Computed properties of Si4C3Sn (P3m1)

This crystal was modelled from Si4Ge3Sn (P3m1; itself made from Ge by substitution) by replacing Ge by C.

Method
The geometry is from PBEsol (Quantum ESPRESSO, 60 Ry cutoff) under symmetry constraints. Values from the machine-learned potential PET-MAD-S 1.6 follow a separate relaxation.

Computing times, on virtual CPUs of a shared server
Method | k-points | One run
PBEsol (Quantum ESPRESSO) | 10×10×3 | 1.7 min on 4 CPUs
rSCAN (GPAW) | 10×10×3 | not given
PET-MAD-S 1.6 | n/a | under 1 s on 1 CPU
One run is the wall time to compute the 8-atom cell from scratch, at fixed geometry with those k-points, plus any analysis of its bands, orbitals and charges, which differs between methods.

The density of states is a broadened average over interpolated bands, and can be 20% or more from the value at the Fermi level itself. The formation energy's elemental references include diamond-cubic C.

Structure
The crystal is trigonal, P3m1 (No. 156), with a = 3.342 Å, c = 11.400 Å. Its sites are Si 1a (0, 0, 0.0725), 1c (2/3, 1/3, 0.6498), 1c (2/3, 1/3, 0.8571), 1b (1/3, 2/3, 0.1713); C 1a (0, 0, 0.6011), 1a (0, 0, 0.9063), 1b (1/3, 2/3, 0.3337); Sn 1a (0, 0, 0.4082).

Stability
At 0 K, PET-MAD-S 1.6 finds no imaginary vibration in a supercell of 32 atoms. In PBEsol it is unstable against its elements.

Properties
Property | PBEsol | PET-MAD-S 1.6
Formation energy (eV/atom) | 0.378 | 0.349
Volume per atom (Å³) | 13.79 | 13.83
Bulk modulus (GPa) | n/a | 146
Density of states within 0.4 eV of E_F (states/eV per atom) | 0.14 | n/a

It has no band gap in PBEsol.